Relaxed structures: Sr2PtH6

Films of Sr2PtH6 with (110) faces were cut to different thicknesses. Each has the bulk's composition, and bare surfaces. Indices refer to the conventional cell of the ordered crystal (Cmce). The in-plane lattice was held at the bulk's, and all atoms relaxed.

Sr2PtH6 (Cmce), relaxed in HSE06 (VASP):
{"group": "Cmce", "cell": {"a": 13.744, "b": 5.648, "c": 5.649}, "sites": [["H", "8d", 0.1202, 0, 0], ["H", "8e", 0.25, 0.2493, 0.75], ["H", "8f", 0, 0.2094, 0.2095], ["Pt", "4a", 0, 0, 0], ["Sr", "8d", 0.146, 0, 0.5]]}

Sr2PtH6 (Cmce), relaxed in PBEsol (GPAW):
{"group": "Cmce", "cell": {"a": 13.617, "b": 5.53, "c": 5.53}, "sites": [["H", "8d", 0.1221, 0, 0], ["H", "8e", 0.25, 0.2495, 0.75], ["H", "8f", 0, 0.2189, 0.2189], ["Pt", "4a", 0, 0, 0], ["Sr", "8d", 0.1454, 0, 0.5]]}

The (110) surface of Sr2PtH6 (Cmce), 5.1 Å film, relaxed in HSE06 (VASP):
18
Lattice="5.6483 0 0 0 7.4319 0 0 0 17.8044" pbc="T T F"
H 1.356 1.75 6.667
H 5.605 3.614 6.898
Sr 2.798 3.9 7.09
H 4.106 5.771 7.548
Pt 0.039 2.128 7.607
H 1.497 5.723 7.593
H 0.073 0.596 8.213
Sr 2.774 0.099 8.48
H 4.346 2.436 8.532
H 1.522 2.823 9.272
Sr 5.599 5.16 9.324
H 2.897 4.664 9.592
Pt 2.863 3.131 10.198
H 4.321 6.968 10.212
H 1.281 6.92 10.256
Sr 5.622 1.359 10.714
H 2.781 1.645 10.907
H 4.18 3.51 11.138

The (110) surface of Sr2PtH6 (Cmce), 5.1 Å film, relaxed in PBEsol (GPAW):
18
Lattice="5.5298 0 0 0 7.3483 0 0 0 17.8044" pbc="T T F"
H 1.226 1.701 6.643
H 5.512 3.64 7.007
Sr 2.776 3.854 7.046
H 1.479 5.67 7.569
H 4.07 5.699 7.559
Pt 0.034 2.144 7.71
H 0.015 0.582 8.265
Sr 2.756 0.114 8.458
H 4.251 2.516 8.721
H 1.486 2.684 9.083
Sr 5.521 5.086 9.347
H 2.78 4.618 9.54
Pt 2.799 3.056 10.095
H 1.305 6.85 10.245
H 4.244 6.879 10.236
Sr 0.011 1.346 10.758
H 2.747 1.56 10.798
H 3.991 3.499 11.161

The (110) surface of Sr2PtH6 (Cmce), 5.1 Å film, relaxed in r2SCAN (VASP):
18
Lattice="5.6272 0 0 0 7.4323 0 0 0 17.8044" pbc="T T F"
H 1.307 1.733 6.66
H 5.587 3.627 6.93
Sr 2.803 3.9 7.064
H 4.111 5.771 7.545
Pt 0.031 2.144 7.647
H 1.501 5.731 7.573
H 0.048 0.606 8.244
Sr 2.784 0.109 8.475
H 4.337 2.486 8.61
H 1.524 2.773 9.195
Sr 5.598 5.15 9.329
H 2.861 4.653 9.56
Pt 2.844 3.116 10.158
H 4.314 6.96 10.232
H 1.297 6.921 10.26
Sr 5.616 1.36 10.74
H 2.774 1.633 10.875
H 4.121 3.527 11.145

The (110) surface of Sr2PtH6 (Cmce), 7.7 Å film, relaxed in HSE06 (VASP):
27
Lattice="5.6483 0 0 0 7.4319 0 0 0 20.3661" pbc="T T F"
H 1.376 1.728 6.658
H 0.017 3.62 6.91
Sr 2.856 3.899 7.043
H 4.155 5.756 7.543
Pt 0.094 2.147 7.648
H 1.547 5.722 7.553
Sr 2.823 0.156 8.328
H 0.091 0.626 8.284
H 4.432 2.497 8.588
H 1.588 2.742 9.12
Sr 0.009 5.084 9.322
H 2.84 4.693 9.584
Pt 2.824 3.155 10.183
H 1.433 6.865 10.182
H 4.215 6.878 10.184
H 2.808 1.617 10.782
Sr 5.639 1.227 11.045
H 4.06 3.569 11.246
H 1.216 3.814 11.778
Sr 2.825 6.155 12.038
H 5.557 5.685 12.082
Pt 5.554 4.164 12.718
H 1.493 0.555 12.823
H 4.102 0.589 12.813
Sr 2.793 2.412 13.323
H 5.631 2.691 13.456
H 4.272 4.583 13.708

The (110) surface of Sr2PtH6 (Cmce), 7.7 Å film, relaxed in PBEsol (GPAW):
27
Lattice="5.5298 0 0 0 7.3483 0 0 0 20.3661" pbc="T T F"
H 1.289 1.686 6.678
H 0.034 3.628 7.039
Sr 2.821 3.838 7.058
H 1.52 5.659 7.558
H 4.096 5.693 7.553
Pt 0.096 2.14 7.761
Sr 2.783 0.165 8.333
H 0.06 0.589 8.345
H 4.337 2.526 8.773
H 1.513 2.671 9.087
Sr 0.019 5.032 9.339
H 2.773 4.664 9.564
Pt 2.765 3.12 10.183
H 1.419 6.798 10.175
H 4.111 6.791 10.191
H 2.757 1.576 10.802
Sr 5.511 1.208 11.027
H 4.017 3.569 11.279
H 1.193 3.714 11.593
H 5.47 5.651 12.021
Sr 2.747 6.075 12.033
Pt 5.434 4.1 12.605
H 1.434 0.547 12.813
H 4.01 0.581 12.808
Sr 2.708 2.402 13.308
H 5.496 2.612 13.327
H 4.241 4.554 13.688

The (110) surface of Sr2PtH6 (Cmce), 7.7 Å film, relaxed in r2SCAN (VASP):
27
Lattice="5.6272 0 0 0 7.4323 0 0 0 20.3661" pbc="T T F"
H 1.346 1.716 6.662
H 0.025 3.628 6.948
Sr 2.859 3.894 7.041
H 1.548 5.726 7.545
H 4.153 5.76 7.535
Pt 0.097 2.156 7.69
Sr 2.825 0.165 8.325
H 0.084 0.631 8.319
H 4.432 2.529 8.662
H 1.571 2.731 9.104
Sr 0.015 5.084 9.325
H 2.827 4.694 9.582
Pt 2.814 3.156 10.183
H 1.433 6.87 10.179
H 4.194 6.874 10.187
H 2.8 1.617 10.784
Sr 5.612 1.227 11.041
H 4.056 3.581 11.262
H 1.195 3.783 11.704
H 5.544 5.68 12.047
Sr 2.802 6.146 12.041
Pt 5.53 4.155 12.676
H 1.474 0.551 12.831
H 4.079 0.585 12.821
Sr 2.768 2.417 13.325
H 5.602 2.684 13.418
H 4.281 4.596 13.704

The (110) surface of Sr2PtH6 (Cmce), 10.2 Å film, relaxed in HSE06 (VASP):
36
Lattice="5.6483 0 0 0 7.4319 0 0 0 22.9278" pbc="T T F"
H 1.367 1.719 6.621
H 0.009 3.613 6.89
Sr 2.838 3.879 7.049
H 1.53 5.711 7.535
H 4.131 5.745 7.524
Pt 0.082 2.132 7.612
H 0.073 0.602 8.228
Sr 2.803 0.145 8.31
H 4.425 2.478 8.555
H 1.568 2.72 9.115
Sr 5.637 5.089 9.286
H 2.799 4.694 9.59
Pt 2.763 3.164 10.219
H 1.405 6.87 10.162
H 4.206 6.877 10.166
H 2.774 1.634 10.829
Sr 5.622 1.294 10.911
H 3.978 3.585 11.29
H 1.154 3.778 11.638
Sr 2.798 6.069 12.017
H 5.598 5.729 12.099
Pt 5.587 4.199 12.709
H 1.382 0.486 12.761
H 4.229 0.493 12.766
H 5.623 2.669 13.337
Sr 2.813 2.274 13.641
H 4.392 4.643 13.813
H 1.601 4.885 14.373
Sr 5.627 7.218 14.618
H 2.897 6.761 14.7
Pt 2.907 5.231 15.316
H 1.307 1.618 15.403
H 4.354 1.651 15.393
Sr 0.014 3.484 15.879
H 2.833 3.75 16.037
H 4.192 5.644 16.307

The (110) surface of Sr2PtH6 (Cmce), 10.2 Å film, relaxed in PBEsol (GPAW):
36
Lattice="5.5298 0 0 0 7.3483 0 0 0 22.9278" pbc="T T F"
H 1.26 1.699 6.661
H 0.008 3.64 7.03
Sr 2.797 3.837 7.075
H 1.5 5.666 7.561
H 4.071 5.696 7.556
Pt 0.066 2.148 7.743
Sr 2.764 0.173 8.327
H 0.028 0.59 8.308
H 4.31 2.532 8.758
H 1.496 2.671 9.095
Sr 0 5.042 9.33
H 2.747 4.672 9.592
Pt 2.72 3.133 10.228
H 1.393 6.81 10.169
H 4.122 6.809 10.18
Sr 5.513 1.286 10.932
H 2.731 1.595 10.852
H 3.947 3.573 11.335
H 1.182 3.707 11.593
Sr 2.748 5.994 11.995
H 5.496 5.685 12.076
H 1.357 0.471 12.748
Pt 5.485 4.147 12.7
H 4.158 0.47 12.759
H 5.512 2.608 13.336
Sr 2.765 2.238 13.598
H 4.261 4.609 13.833
H 1.545 4.748 14.17
H 2.793 6.69 14.62
Sr -0.001 7.107 14.6
Pt 2.831 5.132 15.185
H 1.307 1.584 15.372
H 4.265 1.614 15.367
Sr 0.032 3.443 15.853
H 2.773 3.64 15.898
H 4.025 5.581 16.267

The (110) surface of Sr2PtH6 (Cmce), 10.2 Å film, relaxed in r2SCAN (VASP):
36
Lattice="5.6272 0 0 0 7.4323 0 0 0 22.9278" pbc="T T F"
H 1.332 1.714 6.624
H 0.006 3.623 6.917
Sr 2.835 3.879 7.044
H 1.527 5.722 7.528
H 4.126 5.752 7.519
Pt 0.075 2.145 7.646
Sr 2.804 0.159 8.305
H 0.06 0.612 8.256
H 4.413 2.511 8.617
H 1.55 2.718 9.1
Sr 5.621 5.091 9.292
H 2.788 4.698 9.589
Pt 2.755 3.166 10.217
H 1.405 6.875 10.159
H 4.193 6.879 10.166
H 2.764 1.636 10.83
Sr 5.603 1.3 10.915
H 3.972 3.593 11.303
H 1.159 3.77 11.625
Sr 2.79 6.063 12.012
H 5.578 5.728 12.098
Pt 5.568 4.197 12.711
H 1.38 0.484 12.762
H 4.219 0.488 12.769
H 5.602 2.666 13.339
Sr 2.807 2.273 13.635
H 4.364 4.646 13.828
H 1.599 4.852 14.311
Sr 5.618 7.204 14.623
H 2.874 6.751 14.672
Pt 2.889 5.219 15.282
H 1.313 1.611 15.409
H 4.34 1.642 15.4
Sr 0.021 3.484 15.884
H 2.82 3.741 16.011
H 4.146 5.65 16.304
